Crystal record: HfTiZr2N4 (P2/m)

HfTiZr2N4 was built from HfZrN2 (C2/m; itself made from HfN by substitution) by making a 2 + 2 superlattice of Hf and Ti (100) planes ({111} on the underlying cubic axes).

How was it computed?
The geometry is from PBE (420 eV cutoff) under symmetry constraints. Values from the machine-learned potential PET-OMat-S follow a separate relaxation.

Computing times, on virtual CPUs of a shared Intel Xeon (Granite Rapids) server
Method | k-points | One run
PBE | 9×6×3 | 2 min on 1 CPU
PET-OMat-S | n/a | under 1 s on 1 CPU
One run is the wall time to compute the 16-atom cell from scratch, at fixed geometry with those k-points, plus any analysis of its bands, orbitals and charges, which differs between methods.

The density of states is a broadened average over interpolated bands, and can be 20% or more from the value at the Fermi level itself.

What does the calculation predict?
Property | PBE | PET-OMat-S
Formation energy (eV/atom) | −1.678 | −1.777
Volume per atom (Å³) | 11.46 | 11.44
Bulk modulus (GPa) | n/a | 241
Density of states within 0.4 eV of E_F (states/eV per atom) | 0.36 | n/a

It has no band gap in PBE, and the states at the Fermi level are mainly Ti d and Zr d.

What is known of its stability?
At 0 K, PET-OMat-S finds no imaginary vibration in a supercell of 32 atoms.

Where are the atoms?
data_HfTiZr2N4
_symmetry_space_group_name_H-M 'P2/m'
_symmetry_Int_Tables_number 10
_cell_length_a 5.527
_cell_length_b 3.189
_cell_length_c 10.569
_cell_angle_alpha 90
_cell_angle_beta 100.04
_cell_angle_gamma 90
loop_
_atom_site_label
_atom_site_fract_x
_atom_site_fract_y
_atom_site_fract_z
N1 0.2621 0.5 0.2528
N2 0.2581 0 0.7418
N3 0.5 0.5 0
N4 0.5 0 0.5
N5 0 0 0
N6 0 0.5 0.5
Zr1 0.1303 0 0.3796
Zr2 0.1253 0.5 0.8709
Ti1 0.6231 0.5 0.3757
Hf1 0.3777 0 0.1289